Trigonal FeSb2O6 from first principles

FeSb2O6 was modelled from CoSb2O6 (P-31m) by replacing Co by Fe.

The geometry is from PBEsol (VASP, 520 eV cutoff) under symmetry constraints. Values from the machine-learned potential PET-OMat-S and r2SCAN (VASP) follow a separate relaxation.

Computing times, on virtual CPUs of a shared Intel Xeon server
Method | k-points | One run
PBEsol (VASP) | 7×7×7 | 2.9 min on 1 CPU
r2SCAN (VASP) | 7×7×7 | 2.3 min on 6 CPUs
PET-OMat-S | n/a | under 1 s on 1 CPU
One run is the wall time to compute the 9-atom cell from scratch, at fixed geometry with those k-points, plus any analysis of its bands, orbitals and charges, which differs between methods.

PBEsol often misses the gap of magnetic compounds like this one. The density of states is a broadened average over interpolated bands, and can be 20% or more from the value at the Fermi level itself. Bulk FeSb2O6 was computed with parallel spins. At its relaxed geometry under PBEsol, the lower of two antiparallel starts ends about 30 meV per magnetic atom higher, and no other order was tried.

The crystal is trigonal (P-31m). Its primitive cell in extended XYZ format, in Å:
9
Lattice="5.2164 0 0 -2.6082 4.5176 0 0 0 4.4515" pbc="T T T"
O 1.801 0 1.15
O 3.416 0 3.302
O -0.9 1.56 1.15
O -1.708 2.958 3.302
O 1.708 2.958 1.15
O 0.9 1.56 3.302
Fe 0 0 0
Sb 0 3.012 2.226
Sb 2.608 1.506 2.226

Property | PBEsol | PET-OMat-S | r2SCAN
Formation energy (eV/atom) | −1.339 | n/a | n/a
Spin moment per atom (μB) | 0.45 | n/a | 0.45
Volume per atom (Å³) | 11.66 | 12.43 | 11.71
Bulk modulus (GPa) | 146 | 114 | 133
Density of states at E_F (states/eV per atom) | 0.49 | n/a | 0.53
Shear modulus (GPa) | 60 | 48 | 62

It has no band gap in PBEsol, and the states at the Fermi level are mainly Fe d. The hybrid HSE06 in the program VASP has no result, as it failed a test of convergence. PBEsol+DMFT in the program w2dynamics has no result, as its self-consistent loop didn't settle.

At 0 K, PET-OMat-S finds no imaginary vibration in a supercell of 72 atoms.